Crystal record: Au2Cu3Al5 (C2/m)

The starting structure is that of AlCu (C2/m), with 2/5 of the Cu replaced by Au in one ordered arrangement.

Structure relaxed by PBE in the program VASP. Relaxed separately: the machine-learned potential SevenNet-0.

Computing times, on virtual CPUs of a shared server
Method | k-points | One run
PBE (VASP) | 8×8×8 | 3.8 min on 8 CPUs
SevenNet-0 | n/a | under 1 s on 1 CPU
One run is the wall time to compute the 10-atom cell from scratch, at fixed geometry with those k-points, plus any analysis of its bands, orbitals and charges, which differs between methods.

The density of states is a broadened average over interpolated bands, and can be 20% or more from the value at the Fermi level itself. The k-mesh alone can make changes of about 3% in the density of states, so its trend here is hardly resolved.

data_Au2Cu3Al5
_symmetry_space_group_name_H-M 'C2/m'
_symmetry_Int_Tables_number 12
_cell_length_a 12.484
_cell_length_b 4.179
_cell_length_c 7.351
_cell_angle_alpha 90
_cell_angle_beta 125.76
_cell_angle_gamma 90
loop_
_atom_site_label
_atom_site_fract_x
_atom_site_fract_y
_atom_site_fract_z
Al1 0 0.5 0.5
Al2 0.844 0 0.15
Al3 0.6183 0 0.2194
Cu1 0 0 0
Cu2 0.2564 0 0.2492
Au1 0.1163 0 0.446

Formation energy (eV/atom): PBE gives −0.257, SevenNet-0 gives −0.283
Volume per atom (Å³): PBE gives 15.56, SevenNet-0 gives 15.46
Bulk modulus (GPa): SevenNet-0 gives 119
Density of states within 0.4 eV of E_F (states/eV per atom): PBE gives 0.23

It has no band gap in PBE. The force field EAM disagrees on the volume per atom, giving 16.68 Å³.

At 0 K, SevenNet-0 finds no imaginary vibration in a supercell of 80 atoms.